Computed properties of HgSnSeTe (P3m1)

This crystal was derived from CdSnSeTe (P3m1; itself made from InSe by substitution) by replacing Cd by Hg.

r2SCAN+rVV10: meta-GGA DFT (our DFT code), gave the structure
rVV10: plane-wave DFT (our DFT code), relaxed for itself

Computing times, on virtual CPUs of a shared AMD EPYC server
Method | k-points | One run
r2SCAN+rVV10 (our DFT code) | 9×9×2 | 76 s on 1 CPU
r2SCAN+rVV10 (VASP) | 9×9×2 | not given
rVV10 (our DFT code) | 9×9×2 | 56 s on 1 CPU
SCAN (VASP) | 9×9×2 | not given
TASK (VASP) | 9×9×2 | not given
One run is the wall time to compute the 8-atom cell from scratch, at fixed geometry with those k-points, plus any analysis of its bands, orbitals and charges, which differs between methods.

A machine-learned potential finds that this structure, once disturbed, distorts and gains at least 61 meV per atom. The density of states is a broadened average over interpolated bands, and can be 20% or more from the value at the Fermi level itself.

The crystal is trigonal (P3m1). Its primitive cell in fractional coordinates:
a, b, c = 4.29, 4.29, 16.301 Å; α, β, γ = 90°, 90°, 120°
Se 0 0 0.8979
Se 0.6667 0.3333 0.3452
Hg 0.3333 0.6667 0.5908
Hg 0.6667 0.3333 0.8423
Sn 0.3333 0.6667 0.4215
Sn 0.6667 0.3333 0.0688
Te 0 0 0.1692
Te 0.6667 0.3333 0.6643

Property | r2SCAN+rVV10 | rVV10
Formation energy (eV/atom) | −0.147 | −0.110
Volume per atom (Å³) | 32.47 | 34.15
Density of states at E_F (states/eV per atom) | 0.22 | 0.25
Highest phonon at Γ (cm⁻¹) | n/a | 168

It has no band gap in r2SCAN+rVV10.

At 0 K, rVV10 finds a vibration that is very soft or unstable.